Relaxed structures: VWMo2Si8

One point defect at a time was put into VWMo2Si8: Si vacancy (next to 2 Mo, 5 Si, 2 V and 1 W); Si vacancy (next to 3 Mo, 5 Si and 2 W). The perfect cell has 24 atoms. Its lattice was held, and the atoms relaxed.

A neutral Si vacancy (next to 2 Mo, 5 Si, 2 V and 1 W) in VWMo2Si8 (I-4m2), 24-atom cell, relaxed in PBE (Quantum ESPRESSO):
23
Lattice="4.5244 4.5244 0 4.5244 -4.5244 0 -2.2622 -2.2622 -7.8632" pbc="T T T"
Mo 2.262 -2.262 -7.83
W 4.524 0 -7.811
Mo 2.262 2.262 -7.846
Si 4.512 -2.277 -6.558
Si 0.013 -2.248 -6.558
Si 2.279 -4.514 -6.515
Si 2.245 -0.01 -6.515
Si 0 0 -5.205
Si 4.524 0 -5.22
Si 2.262 2.262 -5.229
Si 2.262 -2.262 -5.112
Mo 4.597 -2.263 -3.955
Mo 4.452 2.263 -3.955
V 2.26 0.026 -3.936
V 6.788 -0.026 -3.936
Si 0 0 -2.655
Si 4.524 0 -2.656
Si 2.262 2.262 -2.624
Si 2.262 -0.056 -1.366
Si 6.787 0.056 -1.366
Si 4.445 -2.255 -1.346
Si 4.604 2.255 -1.346
W 2.262 2.262 -0.026

A neutral Si vacancy (next to 3 Mo, 5 Si and 2 W) in VWMo2Si8 (I-4m2), 24-atom cell, relaxed in PBE (Quantum ESPRESSO):
23
Lattice="4.5244 4.5244 0 4.5244 -4.5244 0 -2.2622 -2.2622 -7.8632" pbc="T T T"
Mo 2.26 -2.214 -7.844
W 0.043 -0.001 -7.847
W 4.481 0.001 -7.847
Mo 2.265 2.214 -7.844
Si 2.262 -4.524 -6.643
Si 0 -2.262 -6.566
Si 4.524 -2.262 -6.555
Si 2.262 0 -6.515
Si 2.245 -2.278 -5.22
Si -0.016 -0.016 -5.215
Si 4.54 0.016 -5.215
Si 2.279 2.278 -5.22
V 2.262 -4.524 -3.953
Mo 4.524 -2.262 -3.984
V 2.262 0 -3.937
Mo 4.524 2.262 -3.913
Si 4.521 -4.484 -2.618
Si 2.303 -2.264 -2.623
Si 6.745 -2.26 -2.623
Si 4.528 -0.04 -2.618
Si 2.262 0 -1.331
Si 6.787 0 -1.331
Si 4.524 2.262 -1.323
